Crystal record: RbAgSe (F-43m)

This crystal was derived from RbLiSe (F-43m; itself made from Li2S by substitution) by replacing Li by Ag.

How was it computed?
Structure relaxed by r2SCAN in our DFT code. Also run on that structure: SCAN (VASP) and the hybrid PBE0 (PySCF). Relaxed separately: the machine-learned potential SevenNet-l3i5.

Computing times, on virtual CPUs of a shared Intel Xeon (Granite Rapids) server
Method | k-points | One run
r2SCAN (our DFT code) | 7×7×7 | 28 s on 1 CPU
r2SCAN (VASP) | 7×7×7 | not given
SCAN (VASP) | 7×7×7 | not given
PBE0 (PySCF) | 4×4×4 | not given
G0W0@PBE (VASP) | 3×3×3 | not given
SevenNet-l3i5 | n/a | under 1 s on 1 CPU
One run is the wall time to compute the 3-atom cell from scratch, at fixed geometry with those k-points, plus any analysis of its bands, orbitals and charges, which differs between methods.

A machine-learned potential finds that this structure, once disturbed, distorts and gains at least 317 meV per atom.

Where are the atoms?
The crystal is cubic, F-43m (No. 216), with a = 7.216 Å. Its sites are Ag 4d (1/4, 1/4, 3/4); Se 4a (0, 0, 0); Rb 4c (1/4, 1/4, 1/4).

What is known of its stability?
At 0 K, r2SCAN finds it unstable against strain.

What does the calculation predict?
Property | Method and value
Band gap (eV) | r2SCAN gives 0.80, SCAN gives 0.68, PBE0 gives 1.81
Formation energy (eV/atom) | r2SCAN gives −0.461, SevenNet-l3i5 gives −0.393
Volume per atom (Å³) | r2SCAN gives 31.31, SevenNet-l3i5 gives 31.80
Harmonic-mean electron mass (m_e) | r2SCAN gives 0.139, SCAN gives 0.125
Harmonic-mean hole mass (m_e) | r2SCAN gives 0.45, SCAN gives 0.40
Highest TO phonon at Γ (cm⁻¹) | r2SCAN gives 149, SevenNet-l3i5 gives 135

In r2SCAN the gap is direct; the valence edge is mainly Se p.